Relaxed structures: Cs2PdI6

Biaxial strain was applied to Cs2PdI6 in the (001) plane. Positive strain is tensile. Indices refer to the conventional cell of the ordered crystal (I4/mmm). The atoms and the rest of the lattice relaxed, so that the only stress is the imposed one.

Cs2PdI6 (I4/mmm), relaxed in PBEsol (VASP):
{"group": "I4/mmm", "cell": {"a": 8.865, "c": 8.97}, "sites": [["Cs", "4d", 0, 0.5, 0.25], ["I", "4e", 0, 0, 0.3381], ["I", "8h", 0.2097, 0.2097, 0], ["Pd", "2a", 0, 0, 0]]}

Cs2PdI6 (I4/mmm), relaxed in WC (GPAW):
{"group": "I4/mmm", "cell": {"a": 8.86, "c": 8.975}, "sites": [["Cs", "4d", 0, 0.5, 0.25], ["I", "4e", 0, 0, 0.3364], ["I", "8h", 0.2111, 0.2111, 0], ["Pd", "2a", 0, 0, 0]]}

Cs2PdI6 (I4/mmm), -1% biaxial strain in the (001) plane, relaxed in PBEsol (VASP):
{"group": "I4/mmm", "cell": {"a": 8.777, "c": 8.991}, "sites": [["Cs", "4d", 0, 0.5, 0.25], ["I", "4e", 0, 0, 0.3378], ["I", "8h", 0.2115, 0.2115, 0], ["Pd", "2a", 0, 0, 0]]}

Cs2PdI6 (I4/mmm), -1% biaxial strain in the (001) plane, relaxed in WC (GPAW):
{"group": "I4/mmm", "cell": {"a": 8.771, "c": 8.991}, "sites": [["Cs", "4d", 0, 0.5, 0.25], ["I", "4e", 0, 0, 0.3356], ["I", "8h", 0.213, 0.213, 0], ["Pd", "2a", 0, 0, 0]]}

Cs2PdI6 (I4/mmm), -0.5% biaxial strain in the (001) plane, relaxed in PBEsol (VASP):
{"group": "I4/mmm", "cell": {"a": 8.821, "c": 8.981}, "sites": [["Cs", "4d", 0, 0.5, 0.25], ["I", "4e", 0, 0, 0.338], ["I", "8h", 0.2106, 0.2106, 0], ["Pd", "2a", 0, 0, 0]]}

Cs2PdI6 (I4/mmm), -0.5% biaxial strain in the (001) plane, relaxed in WC (GPAW):
{"group": "I4/mmm", "cell": {"a": 8.816, "c": 8.983}, "sites": [["Cs", "4d", 0, 0.5, 0.25], ["I", "4e", 0, 0, 0.3362], ["I", "8h", 0.212, 0.212, 0], ["Pd", "2a", 0, 0, 0]]}

Cs2PdI6 (I4/mmm), +0.5% biaxial strain in the (001) plane, relaxed in PBEsol (VASP):
{"group": "I4/mmm", "cell": {"a": 8.91, "c": 8.96}, "sites": [["Cs", "4d", 0, 0.5, 0.25], ["I", "4e", 0, 0, 0.3383], ["I", "8h", 0.2088, 0.2088, 0], ["Pd", "2a", 0, 0, 0]]}

Cs2PdI6 (I4/mmm), +0.5% biaxial strain in the (001) plane, relaxed in WC (GPAW):
{"group": "I4/mmm", "cell": {"a": 8.904, "c": 8.966}, "sites": [["Cs", "4d", 0, 0.5, 0.25], ["I", "4e", 0, 0, 0.3366], ["I", "8h", 0.2102, 0.2102, 0], ["Pd", "2a", 0, 0, 0]]}

Cs2PdI6 (I4/mmm), +1% biaxial strain in the (001) plane, relaxed in PBEsol (VASP):
{"group": "I4/mmm", "cell": {"a": 8.954, "c": 8.952}, "sites": [["Cs", "4d", 0, 0.5, 0.25], ["I", "4e", 0, 0, 0.3384], ["I", "8h", 0.2079, 0.2079, 0], ["Pd", "2a", 0, 0, 0]]}

Cs2PdI6 (I4/mmm), +1% biaxial strain in the (001) plane, relaxed in WC (GPAW):
{"group": "I4/mmm", "cell": {"a": 8.948, "c": 8.957}, "sites": [["Cs", "4d", 0, 0.5, 0.25], ["I", "4e", 0, 0, 0.3368], ["I", "8h", 0.2093, 0.2093, 0], ["Pd", "2a", 0, 0, 0]]}

Cs2PdI6 (I4/mmm), +1% biaxial strain in the (001) plane, other dimensions held, relaxed in PBEsol (VASP):
{"group": "I4/mmm", "cell": {"a": 8.954, "c": 8.97}, "sites": [["Cs", "4d", 0, 0.5, 0.25], ["I", "4e", 0, 0, 0.3387], ["I", "8h", 0.2078, 0.2078, 0], ["Pd", "2a", 0, 0, 0]]}

Cs2PdI6 (I4/mmm), +1% biaxial strain in the (001) plane, other dimensions held, relaxed in WC (GPAW):
{"group": "I4/mmm", "cell": {"a": 8.948, "c": 8.974}, "sites": [["Cs", "4d", 0, 0.5, 0.25], ["I", "4e", 0, 0, 0.337], ["I", "8h", 0.2092, 0.2092, 0], ["Pd", "2a", 0, 0, 0]]}
